Zr2CoIr3In2 (C222)

This crystal was built from ZrIr2In (I4/mmm) by replacing 25% of the Ir by Co in an ordered pattern.

How was it computed?
Structure relaxed by r2SCAN in our DFT code. Also run on that structure: PBEsol+SOC (VASP). Relaxed separately: PBEsol (our DFT code).

Computing times, on virtual CPUs of a shared AMD EPYC server
Method | k-points | One run
r2SCAN (our DFT code) | 8×8×6 | 2.4 min on 1 CPU
PBEsol (our DFT code) | 8×8×6 | 98 s on 1 CPU
PBEsol+SOC (VASP) | 8×8×6 | not given
PBEsol+DMFT (w2dynamics) | 8×8×6 | not given
One run is the wall time to compute the 8-atom cell from scratch, at fixed geometry with those k-points, plus any analysis of its bands, orbitals and charges, which differs between methods. DMFT's k-points and times are for primitive cells, which can have fewer atoms, and one run covers its bands and all the iterations of its loop.

The properties listed below are for a state with no moment on Co. The density of states is a broadened average over interpolated bands, and can be 20% or more from the value at the Fermi level itself.

Where are the atoms?
data_Zr2CoIr3In2
_symmetry_space_group_name_H-M 'C222'
_symmetry_Int_Tables_number 21
_cell_length_a 6.102
_cell_length_b 7.166
_cell_length_c 6.105
_cell_angle_alpha 90
_cell_angle_beta 90
_cell_angle_gamma 90
loop_
_atom_site_label
_atom_site_fract_x
_atom_site_fract_y
_atom_site_fract_z
Zr1 0.25 0.75 0.2498
In1 0.25 0.25 0.2437
Co1 0 0.5 0
Ir1 0 0 0.5
Ir2 0 0.5 0.5
Ir3 0 0 0

What does the calculation predict?
Property | Method and value
Formation energy (eV/atom) | r2SCAN gives −0.579, PBEsol gives −0.521
Volume per atom (Å³) | r2SCAN gives 16.69, PBEsol gives 16.38
Bulk modulus (GPa) | PBEsol gives 203
Density of states within 0.4 eV of E_F (states/eV per atom) | r2SCAN gives 0.33, PBEsol gives 0.37, PBEsol+SOC gives 0.41
Shear modulus (GPa) | PBEsol gives 88
Debye temperature from elasticity (K) | PBEsol gives 338

It has no band gap in r2SCAN, and the states at the Fermi level are mainly Co d, Ir d and Zr d. Dynamical mean-field theory (PBEsol+DMFT in w2dynamics; U = 7.3 eV and J = 0.88 eV on Co d) describes the paramagnet at 600 K. Such results depend on U and J. The paramagnet is a Fermi liquid. It has a mass enhancement of 1.4 and no large unscreened d moment.

What is known of its stability?
At 0 K, r2SCAN finds no imaginary vibration at the zone centre. Its r2SCAN energy of mixing from ZrIr2In and ZrCo2In in the I4/mmm structure is +35 meV/atom.